Relaxed structures: GaAs

Films of GaAs with (10-10) faces were cut to different thicknesses. Each has the bulk's composition, and bare surfaces. The in-plane lattice was held at the bulk's, and all atoms relaxed.

The (10-10) surface of GaAs (P63mc), 13.9 Å film, relaxed in PBEsol (GPAW):
16
Lattice="4.0104 0 0 0 6.6093 0 0 0 24.5771" pbc="T T F"
As 2.005 4.035 6.233
Ga 2.005 6.269 7.041
Ga 0 3.464 7.568
As 0 0.921 7.653
As 0 4.177 9.944
Ga 0 0.043 9.998
As 2.005 0.887 11.148
Ga 2.005 3.363 11.107
As 2.005 4.192 13.43
Ga 2.005 0.058 13.47
As 0 0.872 14.634
Ga 0 3.347 14.579
As 0 4.225 16.924
Ga 0 0.159 17.01
Ga 2.005 2.965 17.536
As 2.005 0.73 18.344
